Relaxed structures: CuGeAsTe

Superlattices of CuGeAsTe and CuSiAsTe were built with (0001) interfaces. Each has n planes of Ge and then n of Si, and n was varied. Indices refer to the conventional cell of the ordered crystal (R3m). Each stands free: its atoms and lattice relaxed, so the two kinds of layer share one in-plane lattice. The two pure crystals are given unstrained, in the same structure.

CuGeAsTe (R3m), relaxed in PBEsol (VASP):
{"group": "R3m", "cell": {"a": 4.099, "c": 19.991}, "sites": [["As", "3a", 0, 0, 0.8832], ["Cu", "3a", 0, 0, 0.0001], ["Ge", "3a", 0, 0, 0.5017], ["Te", "3a", 0, 0, 0.3707]]}

Cu2SiGeAs2Te2 (R3m), 1 + 1 superlattice, relaxed in PBEsol (VASP):
{"group": "R3m", "cell": {"a": 4.06, "c": 39.821}, "sites": [["As", "3a", 0, 0, 0.4399], ["As", "3a", 0, 0, 0.9422], ["Cu", "3a", 0, 0, 0.0007], ["Cu", "3a", 0, 0, 0.4987], ["Ge", "3a", 0, 0, 0.2508], ["Si", "3a", 0, 0, 0.7508], ["Te", "3a", 0, 0, 0.1853], ["Te", "3a", 0, 0, 0.6874]]}

Cu2SiGeAs2Te2 (R3m), 2 + 2 superlattice, relaxed in r2SCAN (VASP):
{"group": "R3m", "cell": {"a": 4.069, "c": 80.205}, "sites": [["As", "3a", 0, 0, 0.0285], ["As", "3a", 0, 0, 0.2797], ["As", "3a", 0, 0, 0.5305], ["As", "3a", 0, 0, 0.7794], ["Cu", "3a", 0, 0, 0.2504], ["Cu", "3a", 0, 0, 0.5012], ["Cu", "3a", 0, 0, 0.7502], ["Cu", "3a", 0, 0, 0.9994], ["Ge", "3a", 0, 0, 0.125], ["Ge", "3a", 0, 0, 0.3741], ["Si", "3a", 0, 0, 0.6243], ["Si", "3a", 0, 0, 0.8753], ["Te", "3a", 0, 0, 0.1575], ["Te", "3a", 0, 0, 0.4066], ["Te", "3a", 0, 0, 0.6556], ["Te", "3a", 0, 0, 0.9066]]}

Cu2SiGeAs2Te2 (R3m), 2 + 2 superlattice, relaxed in PBEsol (VASP):
{"group": "R3m", "cell": {"a": 4.056, "c": 79.769}, "sites": [["As", "3a", 0, 0, 0.0284], ["As", "3a", 0, 0, 0.2796], ["As", "3a", 0, 0, 0.5305], ["As", "3a", 0, 0, 0.7793], ["Cu", "3a", 0, 0, 0.2502], ["Cu", "3a", 0, 0, 0.5011], ["Cu", "3a", 0, 0, 0.7501], ["Cu", "3a", 0, 0, 0.9992], ["Ge", "3a", 0, 0, 0.1251], ["Ge", "3a", 0, 0, 0.3741], ["Si", "3a", 0, 0, 0.6242], ["Si", "3a", 0, 0, 0.8752], ["Te", "3a", 0, 0, 0.1578], ["Te", "3a", 0, 0, 0.4069], ["Te", "3a", 0, 0, 0.6559], ["Te", "3a", 0, 0, 0.9068]]}

CuSiAsTe (R3m), relaxed in PBEsol (VASP):
{"group": "R3m", "cell": {"a": 4.023, "c": 19.821}, "sites": [["As", "3a", 0, 0, 0.8809], ["Cu", "3a", 0, 0, 0.9987], ["Si", "3a", 0, 0, 0.5015], ["Te", "3a", 0, 0, 0.3746]]}
